Relaxed structures: Sc2Se

The outermost plane of Sc on both faces of a (100) film of Sc2Se was replaced by Ag, In or Lu. The film has 12 atoms in its cell. They relaxed, at the in-plane lattice that an earlier step gave it.

A (100) film of Sc2Se, about 7 Å thick, relaxed in PBEsol:
12
Lattice="3.5198 0 0 0 9.3539 0 0 0 19.3375" pbc="T T F"
Se 2.64 6.224 6.586
Sc 0.88 4.202 6.738
Sc 2.64 1.696 7.766
Sc 0.88 7.62 7.993
Sc 2.64 5.184 9.172
Se 0.88 3.137 9.255
Se 2.64 7.814 10.083
Sc 0.88 0.507 10.165
Sc 2.64 2.943 11.345
Sc 0.88 6.373 11.571
Sc 2.64 8.879 12.599
Se 0.88 1.547 12.751

A (100) film of Sc2Se, about 7 Å thick, relaxed in r2SCAN:
12
Lattice="3.5198 0 0 0 9.3539 0 0 0 19.3375" pbc="T T F"
Se 2.64 6.264 6.534
Sc 0.88 4.216 6.686
Sc 2.64 1.675 7.7
Sc 0.88 7.625 7.985
Se 0.88 3.112 9.231
Sc 2.64 5.17 9.154
Se 2.64 7.789 10.107
Sc 0.88 0.493 10.183
Sc 2.64 2.948 11.353
Sc 0.88 6.352 11.638
Sc 2.64 8.893 12.652
Se 0.88 1.587 12.803

A (100) film of Sc2Se, about 7 Å thick, with Ag for the outermost Sc, relaxed in PBEsol:
12
Lattice="3.5198 0 0 0 9.3539 0 0 0 19.1649" pbc="T T F"
Ag 0.88 1.424 6.191
Se 2.64 7.051 6.298
Sc 0.88 8.347 7.655
Sc 2.64 1.869 8.377
Sc 2.64 5.644 8.461
Se 0.88 3.727 9.369
Se 2.64 8.404 9.796
Sc 0.88 0.967 10.704
Sc 0.88 6.546 10.787
Sc 2.64 3.67 11.509
Se 0.88 2.374 12.867
Ag 2.64 6.101 12.974

A (100) film of Sc2Se, about 7 Å thick, with Ag for the outermost Sc, relaxed in r2SCAN:
12
Lattice="3.5198 0 0 0 9.3539 0 0 0 19.1649" pbc="T T F"
Ag 0.88 1.435 6.124
Se 2.64 7.035 6.26
Sc 0.88 8.333 7.623
Sc 2.64 1.875 8.362
Sc 2.64 5.647 8.464
Se 0.88 3.737 9.371
Se 2.64 8.414 9.794
Sc 0.88 0.97 10.701
Sc 0.88 6.552 10.803
Sc 2.64 3.656 11.542
Se 0.88 2.358 12.905
Ag 2.64 6.112 13.041

A (100) film of Sc2Se, about 7 Å thick, with In for the outermost Sc, relaxed in PBEsol:
12
Lattice="3.5198 0 0 0 9.3539 0 0 0 19.1649" pbc="T T F"
Se 2.64 7.033 6.235
In 0.88 2.365 6.695
Sc 0.88 8.446 7.539
Sc 2.64 4.971 7.744
Sc 2.64 1.586 8.953
Se 0.88 3.661 9.533
Se 2.64 8.338 9.632
Sc 0.88 6.263 10.212
Sc 0.88 0.294 11.421
Sc 2.64 3.769 11.626
In 2.64 7.042 12.47
Se 0.88 2.356 12.93

A (100) film of Sc2Se, about 7 Å thick, with In for the outermost Sc, relaxed in r2SCAN:
12
Lattice="3.5198 0 0 0 9.3539 0 0 0 19.1649" pbc="T T F"
Se 2.64 7.016 6.115
In 0.88 2.308 6.634
Sc 0.88 8.4 7.446
Sc 2.64 4.992 7.71
Sc 2.64 1.64 8.931
Se 0.88 3.706 9.588
Se 2.64 8.383 9.577
Sc 0.88 6.317 10.234
Sc 0.88 0.315 11.454
Sc 2.64 3.723 11.719
In 2.64 6.985 12.531
Se 0.88 2.339 13.05

A (100) film of Sc2Se, about 7 Å thick, with Lu for the outermost Sc, relaxed in PBEsol:
12
Lattice="3.5198 0 0 0 9.3539 0 0 0 19.1649" pbc="T T F"
Lu 0.88 4.137 6.491
Se 2.64 6.307 6.466
Sc 2.64 1.647 7.699
Sc 0.88 7.642 7.916
Sc 2.64 5.194 9.05
Se 0.88 3.135 9.156
Se 2.64 7.812 10.009
Sc 0.88 0.517 10.115
Sc 2.64 2.965 11.249
Sc 0.88 6.324 11.466
Se 0.88 1.63 12.699
Lu 2.64 8.814 12.674

A (100) film of Sc2Se, about 7 Å thick, with Lu for the outermost Sc, relaxed in r2SCAN:
12
Lattice="3.5198 0 0 0 9.3539 0 0 0 19.1649" pbc="T T F"
Lu 0.88 4.153 6.444
Se 2.64 6.341 6.415
Sc 2.64 1.628 7.639
Sc 0.88 7.643 7.91
Sc 2.64 5.181 9.037
Se 0.88 3.115 9.132
Se 2.64 7.792 10.033
Sc 0.88 0.504 10.128
Sc 2.64 2.966 11.255
Sc 0.88 6.305 11.526
Se 0.88 1.664 12.75
Lu 2.64 8.83 12.721
